Relaxed structures: Pt5Sn2

In Pt5Sn2, every Pt atom was replaced by Cu, Ag or Au. Each began in the structure of Pt5Sn2, and the atoms and the lattice relaxed within its symmetry.

Pt5Sn2 (P4/mmm), relaxed in r2SCAN+SOC:
{"group": "P4/mmm", "cell": {"a": 4.014, "c": 7.616}, "sites": [["Pt", "1a", 0, 0, 0], ["Pt", "4i", 0, 0.5, 0.2616], ["Sn", "1b", 0, 0, 0.5], ["Sn", "1c", 0.5, 0.5, 0]]}

Cu5Sn2 (P4/mmm), relaxed in PBEsol:
{"group": "P4/mmm", "cell": {"a": 3.752, "c": 7.591}, "sites": [["Cu", "1a", 0, 0, 0], ["Cu", "4i", 0, 0.5, 0.2512], ["Sn", "1b", 0, 0, 0.5], ["Sn", "1c", 0.5, 0.5, 0]]}

Au5Sn2 (P4/mmm), relaxed in PBEsol:
{"group": "P4/mmm", "cell": {"a": 4.114, "c": 8.227}, "sites": [["Au", "1a", 0, 0, 0], ["Au", "4i", 0, 0.5, 0.2646], ["Sn", "1b", 0, 0, 0.5], ["Sn", "1c", 0.5, 0.5, 0]]}

Au5Sn2 (P4/mmm), relaxed in r2SCAN+SOC:
{"group": "P4/mmm", "cell": {"a": 4.127, "c": 8.303}, "sites": [["Au", "1a", 0, 0, 0], ["Au", "4i", 0, 0.5, 0.2662], ["Sn", "1b", 0, 0, 0.5], ["Sn", "1c", 0.5, 0.5, 0]]}

Cu5Sn2 (P4/mmm), held on the lattice of Pt5Sn2, relaxed in r2SCAN:
{"group": "P4/mmm", "cell": {"a": 4.021, "c": 7.6}, "sites": [["Cu", "1a", 0, 0, 0], ["Cu", "4i", 0, 0.5, 0.2461], ["Sn", "1b", 0, 0, 0.5], ["Sn", "1c", 0.5, 0.5, 0]]}

Cu5Sn2 (P4/mmm), held on the lattice of Pt5Sn2, relaxed in PBEsol:
{"group": "P4/mmm", "cell": {"a": 3.997, "c": 7.587}, "sites": [["Cu", "1a", 0, 0, 0], ["Cu", "4i", 0, 0.5, 0.2456], ["Sn", "1b", 0, 0, 0.5], ["Sn", "1c", 0.5, 0.5, 0]]}
